Relaxed structures: RuNiSi2

Films of RuNiSi2 with (010) faces were cut to different thicknesses. Each has the bulk's composition, and bare surfaces. Indices refer to the conventional cell of the ordered crystal (Pmn21). The in-plane lattice was held at the bulk's, and all atoms relaxed.

The (010) surface of RuNiSi2 (Pmn21), 5.5 Å film, relaxed in PBE (VASP):
8
Lattice="6.2467 0 0 0 3.0481 0 0 0 17.7217" pbc="T T F"
Si 0.397 1.524 6.604
Ru 4.413 1.524 7.432
Ni 1.854 0 7.54
Si 5.829 0 8.538
Si 2.706 1.524 9.184
Ni 4.977 1.524 10.182
Ru 1.29 0 10.289
Si 3.52 0 11.118

The (010) surface of RuNiSi2 (Pmn21), 10.9 Å film, relaxed in PBE (VASP):
16
Lattice="6.2467 0 0 0 3.0481 0 0 0 23.1853" pbc="T T F"
Si 0.46 1.524 6.685
Ru 4.415 1.524 7.469
Ni 1.925 0 7.553
Si 5.814 0 8.527
Si 2.759 1.524 9.183
Ni 4.962 1.524 10.218
Ru 1.189 0 10.257
Si 3.462 0 11.218
Si 0.339 1.524 11.967
Ru 4.313 1.524 12.928
Ni 1.838 0 12.968
Si 5.882 0 14.003
Si 2.691 1.524 14.658
Ni 5.048 1.524 15.632
Ru 1.292 0 15.716
Si 3.584 0 16.5

The (010) surface of RuNiSi2 (Pmn21), 16.4 Å film, relaxed in PBE (VASP):
24
Lattice="6.2467 0 0 0 3.0481 0 0 0 28.6489" pbc="T T F"
Si 0.469 1.524 6.689
Ru 4.423 1.524 7.467
Ni 1.933 0 7.553
Si 5.818 0 8.528
Si 2.77 1.524 9.183
Ni 4.966 1.524 10.221
Ru 1.199 0 10.253
Si 3.469 0 11.215
Si 0.365 1.524 11.962
Ru 4.338 1.524 12.933
Ni 1.86 0 12.973
Si 5.871 0 13.984
Si 2.748 1.524 14.665
Ru 1.215 0 15.716
Ni 4.983 1.524 15.676
Si 3.488 0 16.687
Si 0.345 1.524 17.434
Ni 1.842 0 18.427
Ru 4.323 1.524 18.396
Si 5.894 0 19.466
Si 2.695 1.524 20.12
Ni 5.056 1.524 21.096
Ru 1.299 0 21.182
Si 3.592 0 21.96
